Relaxed structures: Mg2Ge2Se3Te3

In Mg2Ge2Se3Te3, a fraction x of the Se atoms was replaced by S. Every composition used one cell of 10 atoms with 3 of these sites, and the atoms and the lattice relaxed.

Mg2Ge2Se3Te3 (Cm), unstable to distortion according to a learned potential, relaxed in r2SCAN (VASP):
{"group": "Cm", "cell": {"a": 17.146, "b": 4.087, "c": 7.926, "beta": 94.9}, "sites": [["Ge", "2a", 0.3968, 0, 0.1871], ["Ge", "2a", 0.4017, 0.5, 0.706], ["Mg", "2a", 0.093, 0.5, 0.8235], ["Mg", "2a", 0.1108, 0, 0.3625], ["Se", "2a", 0.0084, 0, 0.9463], ["Se", "2a", 0.1716, 0, 0.6817], ["Se", "2a", 0.3222, 0.5, 0.3116], ["Te", "2a", 0.0042, 0.5, 0.4624], ["Te", "2a", 0.1791, 0.5, 0.1715], ["Te", "2a", 0.3121, 0, 0.8474]]}

Mg2Ge2Se3Te3 (Cm), unstable to distortion according to a learned potential, relaxed in PBEsol (VASP) (doubtful: it relaxed to a cell whose proportions differ from the given one's by over 8%):
{"group": "Cm", "cell": {"a": 17.264, "b": 4.085, "c": 7.36, "beta": 94.3}, "sites": [["Ge", "2a", 0.4027, 0, 0.1641], ["Ge", "2a", 0.4031, 0.5, 0.6889], ["Mg", "2a", 0.0933, 0.5, 0.8414], ["Mg", "2a", 0.1016, 0, 0.3348], ["Se", "2a", 0.0095, 0, 0.9893], ["Se", "2a", 0.1621, 0, 0.6802], ["Se", "2a", 0.3314, 0.5, 0.3186], ["Te", "2a", 0.0015, 0.5, 0.479], ["Te", "2a", 0.1875, 0.5, 0.1824], ["Te", "2a", 0.3073, 0, 0.8214]]}

Mg2Ge2Se2STe3 (Cm), unstable to distortion according to a learned potential, relaxed in PBEsol (VASP):
{"group": "Cm", "cell": {"a": 17.563, "b": 4.1, "c": 7.07, "beta": 96.23}, "sites": [["Ge", "2a", 0.3921, 0.5, 0.6468], ["Ge", "2a", 0.4144, 0, 0.1278], ["Mg", "2a", 0.099, 0.5, 0.8558], ["Mg", "2a", 0.1018, 0, 0.365], ["S", "2a", 0.1561, 0, 0.7084], ["Se", "2a", 0.0151, 0, 0.0174], ["Se", "2a", 0.337, 0.5, 0.287], ["Te", "2a", 0.1888, 0.5, 0.2171], ["Te", "2a", 0.299, 0, 0.781], ["Te", "2a", 0.4966, 0, 0.4937]]}

Mg2Ge2SeS2Te3 (Cm), relaxed in PBEsol (VASP):
{"group": "Cm", "cell": {"a": 16.775, "b": 4.002, "c": 7.63, "beta": 93.03}, "sites": [["Ge", "2a", 0.3989, 0, 0.1733], ["Ge", "2a", 0.4054, 0.5, 0.6993], ["Mg", "2a", 0.0842, 0.5, 0.8394], ["Mg", "2a", 0.1153, 0, 0.3645], ["S", "2a", 0.0019, 0, 0.9493], ["S", "2a", 0.328, 0.5, 0.2978], ["Se", "2a", 0.1657, 0, 0.6909], ["Te", "2a", 0.0022, 0.5, 0.4655], ["Te", "2a", 0.1885, 0.5, 0.1726], ["Te", "2a", 0.3099, 0, 0.8473]]}

Mg2Ge2S3Te3 (Cm), unstable to distortion according to a learned potential, relaxed in PBEsol (VASP):
{"group": "Cm", "cell": {"a": 17.466, "b": 3.819, "c": 7.376, "beta": 97.31}, "sites": [["Ge", "2a", 0.0776, 0, 0.3566], ["Ge", "2a", 0.12, 0.5, 0.9228], ["Mg", "2a", 0.3604, 0.5, 0.4771], ["Mg", "2a", 0.4149, 0, 0.1078], ["S", "2a", 0.0116, 0, 0.0656], ["S", "2a", 0.1854, 0, 0.7981], ["S", "2a", 0.3287, 0.5, 0.1576], ["Te", "2a", 0.184, 0.5, 0.3093], ["Te", "2a", 0.3298, 0, 0.7352], ["Te", "2a", 0.4877, 0, 0.5698]]}
